Relaxed structures: Fe2AsI

In a sheet of Fe2AsI, every Fe atom was replaced by Co or Ni. Each began in the structure of Fe2AsI, and the atoms and the in-plane lattice relaxed within its symmetry.

A sheet of Fe2AsI, spin-polarized, relaxed in PBEsol (VASP):
4
Lattice="3.5318 0 0 0 3.5318 0 0 0 16.5871" pbc="T T F"
I 1.766 1.766 6.476
Fe 1.766 0 8.476
Fe 0 1.766 8.476
As 0 0 10.105

A sheet of Co2AsI, relaxed in PBEsol (VASP):
4
Lattice="3.7325 0 0 0 3.7325 0 0 0 16.6218" pbc="T T F"
I 1.866 1.866 6.877
Co 1.866 0 8.49
Co 0 1.866 8.49
As 0 0 9.774

A sheet of Ni2AsI, spin-polarized, relaxed in PBEsol (VASP) (doubtful):
4
Lattice="3.5756 0 0 0 3.5756 0 0 0 16.6585" pbc="T T F"
I 1.788 1.788 6.629
Ni 1.788 0 8.529
Ni 0 1.788 8.529
As 0 0 10.022

A sheet of Co2AsI, held on the lattice of Fe2AsI, relaxed in PBEsol (VASP):
4
Lattice="3.5319 0 0 0 3.5319 0 0 0 16.5871" pbc="T T F"
I 1.766 1.766 6.738
Co 1.766 0 8.453
Co 0 1.766 8.453
As 0 0 9.889
